Tetragonal Nb2MoRu9 from first principles

The starting structure is that of NbRu3 (Pm-3m), with 1/3 of the Nb replaced by Mo in one ordered arrangement.

Method
VASP relaxed the cell in r2SCAN, with PBE PAW potentials (Nb_sv, Mo_sv, Ru_pv), a 450 eV cutoff, Gaussian smearing of 0.1 eV. A copy was also relaxed with the machine-learned potential PET-OMat-S.

Computing times, on virtual CPUs of a shared server
Method | k-points | One run
r2SCAN (VASP) | 8×8×3 | not given
r2SCAN (GPAW) | 8×8×3 | 7.4 min on 8 CPUs
PET-OMat-S | n/a | under 1 s on 1 CPU
One run is the wall time to compute the 12-atom cell from scratch, at fixed geometry with those k-points, plus any analysis of its bands, orbitals and charges, which differs between methods.

The density of states is a broadened average over interpolated bands, and can be 20% or more from the value at the Fermi level itself.

Properties
Formation energy (eV/atom): r2SCAN gives −0.110, PET-OMat-S gives −0.073
Volume per atom (Å³): r2SCAN gives 14.39, PET-OMat-S gives 14.65
Bulk modulus (GPa): PET-OMat-S gives 262
Density of states within 0.4 eV of E_F (states/eV per atom): r2SCAN gives 0.99

It has no band gap in r2SCAN, and the states at the Fermi level are mainly Ru d.

Stability
At 0 K, PET-OMat-S finds no imaginary vibration in a supercell of 48 atoms.

Structure
The crystal is tetragonal (P4/mmm). Its primitive cell in extended XYZ format, in Å:
12
Lattice="0 -2.7268 2.7268 0 2.7268 2.7268 -11.6081 0 0" pbc="T T T"
Nb -7.726 0 0
Nb -3.882 0 0
Mo 0 0 0
Ru -9.73 1.363 1.363
Ru -7.763 0 2.727
Ru -9.73 -1.363 1.363
Ru -1.878 1.363 1.363
Ru 0 0 2.727
Ru -1.878 -1.363 1.363
Ru -5.804 1.363 1.363
Ru -3.845 0 2.727
Ru -5.804 -1.363 1.363